Relaxed structures: Nb3CoNi2Si3

Biaxial strain was applied to Nb3CoNi2Si3 in the (0001) plane. Positive strain is tensile. Indices refer to the conventional cell of the ordered crystal (P3m1). The atoms and the rest of the lattice relaxed, so that the only stress is the imposed one.

Nb3CoNi2Si3 (P3m1), -1% biaxial strain in the (0001) plane, relaxed in r2SCAN (VASP):
{"group": "P3m1", "cell": {"a": 3.779, "c": 10.762}, "sites": [["Co", "1a", 0, 0, 0.3424], ["Nb", "1a", 0, 0, 0.1107], ["Nb", "1b", "1/3", "2/3", 0.7356], ["Nb", "1c", "2/3", "1/3", 0.9025], ["Ni", "1b", "1/3", "2/3", 0.0276], ["Ni", "1c", "2/3", "1/3", 0.6299], ["Si", "1a", 0, 0, 0.5605], ["Si", "1b", "1/3", "2/3", 0.2731], ["Si", "1c", "2/3", "1/3", 0.4177]]}

Nb3CoNi2Si3 (P3m1), -1% biaxial strain in the (0001) plane, relaxed in PBEsol (VASP):
{"group": "P3m1", "cell": {"a": 3.772, "c": 10.665}, "sites": [["Co", "1a", 0, 0, 0.3422], ["Nb", "1a", 0, 0, 0.1096], ["Nb", "1b", "1/3", "2/3", 0.737], ["Nb", "1c", "2/3", "1/3", 0.9021], ["Ni", "1b", "1/3", "2/3", 0.0267], ["Ni", "1c", "2/3", "1/3", 0.6321], ["Si", "1a", 0, 0, 0.5624], ["Si", "1b", "1/3", "2/3", 0.2705], ["Si", "1c", "2/3", "1/3", 0.4173]]}

Nb3CoNi2Si3 (P3m1), -0.5% biaxial strain in the (0001) plane, relaxed in r2SCAN (VASP):
{"group": "P3m1", "cell": {"a": 3.798, "c": 10.71}, "sites": [["Co", "1a", 0, 0, 0.3423], ["Nb", "1a", 0, 0, 0.1102], ["Nb", "1b", "1/3", "2/3", 0.7355], ["Nb", "1c", "2/3", "1/3", 0.9027], ["Ni", "1b", "1/3", "2/3", 0.0279], ["Ni", "1c", "2/3", "1/3", 0.6303], ["Si", "1a", 0, 0, 0.5613], ["Si", "1b", "1/3", "2/3", 0.2728], ["Si", "1c", "2/3", "1/3", 0.417]]}

Nb3CoNi2Si3 (P3m1), -0.5% biaxial strain in the (0001) plane, relaxed in PBEsol (VASP):
{"group": "P3m1", "cell": {"a": 3.791, "c": 10.612}, "sites": [["Co", "1a", 0, 0, 0.3421], ["Nb", "1a", 0, 0, 0.109], ["Nb", "1b", "1/3", "2/3", 0.7369], ["Nb", "1c", "2/3", "1/3", 0.9023], ["Ni", "1b", "1/3", "2/3", 0.027], ["Ni", "1c", "2/3", "1/3", 0.6325], ["Si", "1a", 0, 0, 0.5632], ["Si", "1b", "1/3", "2/3", 0.2703], ["Si", "1c", "2/3", "1/3", 0.4166]]}

Nb3CoNi2Si3 (P3m1), +0.5% biaxial strain in the (0001) plane, relaxed in r2SCAN (VASP):
{"group": "P3m1", "cell": {"a": 3.836, "c": 10.608}, "sites": [["Co", "1a", 0, 0, 0.342], ["Nb", "1a", 0, 0, 0.109], ["Nb", "1b", "1/3", "2/3", 0.7354], ["Nb", "1c", "2/3", "1/3", 0.9032], ["Ni", "1b", "1/3", "2/3", 0.0286], ["Ni", "1c", "2/3", "1/3", 0.6311], ["Si", "1a", 0, 0, 0.5629], ["Si", "1b", "1/3", "2/3", 0.2722], ["Si", "1c", "2/3", "1/3", 0.4156]]}

Nb3CoNi2Si3 (P3m1), +0.5% biaxial strain in the (0001) plane, relaxed in PBEsol (VASP):
{"group": "P3m1", "cell": {"a": 3.829, "c": 10.511}, "sites": [["Co", "1a", 0, 0, 0.3419], ["Nb", "1a", 0, 0, 0.1078], ["Nb", "1b", "1/3", "2/3", 0.7368], ["Nb", "1c", "2/3", "1/3", 0.9029], ["Ni", "1b", "1/3", "2/3", 0.0278], ["Ni", "1c", "2/3", "1/3", 0.6332], ["Si", "1a", 0, 0, 0.5649], ["Si", "1b", "1/3", "2/3", 0.2698], ["Si", "1c", "2/3", "1/3", 0.415]]}

Nb3CoNi2Si3 (P3m1), +1% biaxial strain in the (0001) plane, relaxed in r2SCAN (VASP):
{"group": "P3m1", "cell": {"a": 3.855, "c": 10.559}, "sites": [["Co", "1a", 0, 0, 0.342], ["Nb", "1a", 0, 0, 0.1084], ["Nb", "1b", "1/3", "2/3", 0.7354], ["Nb", "1c", "2/3", "1/3", 0.9034], ["Ni", "1b", "1/3", "2/3", 0.0289], ["Ni", "1c", "2/3", "1/3", 0.6315], ["Si", "1a", 0, 0, 0.5638], ["Si", "1b", "1/3", "2/3", 0.2719], ["Si", "1c", "2/3", "1/3", 0.4148]]}

Nb3CoNi2Si3 (P3m1), +1% biaxial strain in the (0001) plane, relaxed in PBEsol (VASP):
{"group": "P3m1", "cell": {"a": 3.849, "c": 10.459}, "sites": [["Co", "1a", 0, 0, 0.3418], ["Nb", "1a", 0, 0, 0.1071], ["Nb", "1b", "1/3", "2/3", 0.7367], ["Nb", "1c", "2/3", "1/3", 0.9031], ["Ni", "1b", "1/3", "2/3", 0.0281], ["Ni", "1c", "2/3", "1/3", 0.6334], ["Si", "1a", 0, 0, 0.5659], ["Si", "1b", "1/3", "2/3", 0.2696], ["Si", "1c", "2/3", "1/3", 0.4141]]}

Nb3CoNi2Si3 (P3m1), +1% biaxial strain in the (0001) plane, other dimensions held, relaxed in r2SCAN (VASP):
{"group": "P3m1", "cell": {"a": 3.855, "c": 10.659}, "sites": [["Co", "1a", 0, 0, 0.342], ["Nb", "1a", 0, 0, 0.1089], ["Nb", "1b", "1/3", "2/3", 0.7352], ["Nb", "1c", "2/3", "1/3", 0.9034], ["Ni", "1b", "1/3", "2/3", 0.0288], ["Ni", "1c", "2/3", "1/3", 0.631], ["Si", "1a", 0, 0, 0.5631], ["Si", "1b", "1/3", "2/3", 0.272], ["Si", "1c", "2/3", "1/3", 0.4156]]}

Nb3CoNi2Si3 (P3m1), +1% biaxial strain in the (0001) plane, other dimensions held, relaxed in PBEsol (VASP):
{"group": "P3m1", "cell": {"a": 3.849, "c": 10.559}, "sites": [["Co", "1a", 0, 0, 0.3418], ["Nb", "1a", 0, 0, 0.1077], ["Nb", "1b", "1/3", "2/3", 0.7365], ["Nb", "1c", "2/3", "1/3", 0.9031], ["Ni", "1b", "1/3", "2/3", 0.0279], ["Ni", "1c", "2/3", "1/3", 0.6333], ["Si", "1a", 0, 0, 0.5651], ["Si", "1b", "1/3", "2/3", 0.2696], ["Si", "1c", "2/3", "1/3", 0.415]]}
